Relaxed structures: Mg3Zn2HgO6

Films of Mg3Zn2HgO6 with (100) faces were cut to different thicknesses. Each has the bulk's composition, and bare surfaces. Indices refer to the conventional cell of the ordered crystal (C2). On the tetragonal axes of the simpler crystal in which Hg and Zn aren't told apart, (100) is of the type {112}. The in-plane lattice was held at the bulk's, and all atoms relaxed.

The (100) surface of Mg3Zn2HgO6 (C2), 4.9 Å film, relaxed in PBEsol (VASP):
12
Lattice="6.5612 0 0 0 4.7035 0 0 0 16.6559" pbc="T T F"
O 6.476 3.2 6.466
Mg 4.797 2.423 6.799
O 3.247 3.503 6.759
Zn 1.616 2.638 6.891
O 1.664 1.235 8.321
O 4.688 1.235 8.335
Hg 6.456 4.58 8.328
Mg 3.176 4.699 8.328
Zn 4.736 2.638 9.765
Mg 1.554 2.423 9.857
O 3.104 3.503 9.896
O 6.436 3.2 10.19

The (100) surface of Mg3Zn2HgO6 (C2), 9.8 Å film, relaxed in PBEsol (VASP):
24
Lattice="6.5612 0 0 0 4.7035 0 0 0 21.5678" pbc="T T F"
O 6.472 3.15 6.418
O 3.23 3.55 6.801
Mg 4.77 2.46 6.857
Zn 1.621 2.637 6.924
Hg 6.482 4.64 8.096
O 4.682 1.241 8.35
O 1.673 1.288 8.349
Mg 3.167 0.006 8.376
Mg 1.504 2.343 10.028
Zn 4.728 2.353 10.005
O 3.113 3.52 9.977
O 6.395 3.385 10.079
O 1.439 1.034 11.489
Mg 6.33 4.694 11.54
Zn 3.106 0.001 11.562
O 4.721 1.168 11.591
Mg 4.667 2.358 13.192
O 3.152 3.593 13.218
O 6.161 3.64 13.219
Hg 1.352 2.288 13.471
Zn 6.213 0.285 14.644
Mg 3.064 0.109 14.711
O 4.604 1.198 14.767
O 1.362 0.798 15.15

The (100) surface of Mg3Zn2HgO6 (C2), 14.7 Å film, relaxed in PBEsol (VASP):
36
Lattice="6.5612 0 0 0 4.7035 0 0 0 26.4797" pbc="T T F"
O 6.446 3.163 6.416
O 3.218 3.557 6.797
Mg 4.752 2.461 6.865
Zn 1.602 2.657 6.897
Hg 6.461 4.644 8.109
O 1.656 1.295 8.312
Mg 3.149 0.012 8.373
O 4.664 1.247 8.363
Mg 1.482 2.35 9.984
Zn 4.707 2.356 10.022
O 3.094 3.523 9.973
O 6.373 3.391 10.089
O 1.426 1.002 11.414
O 4.707 1.187 11.618
Zn 3.116 4.695 11.577
Mg 6.299 4.692 11.567
Hg 1.378 2.322 13.24
Mg 4.658 2.34 13.24
O 3.182 3.648 13.243
O 6.135 3.648 13.237
O 4.61 1.187 14.862
Mg 3.018 4.692 14.913
Zn 6.201 4.695 14.903
O 1.329 1.002 15.066
O 2.944 3.391 16.391
Mg 1.274 2.35 16.496
Zn 4.61 2.356 16.458
O 6.223 3.523 16.507
Mg 6.168 0.012 18.107
O 4.653 1.247 18.117
O 1.1 1.295 18.167
Hg 2.856 4.644 18.371
Mg 4.565 2.461 19.615
Zn 1.154 2.657 19.583
O 6.099 3.557 19.683
O 2.871 3.163 20.064
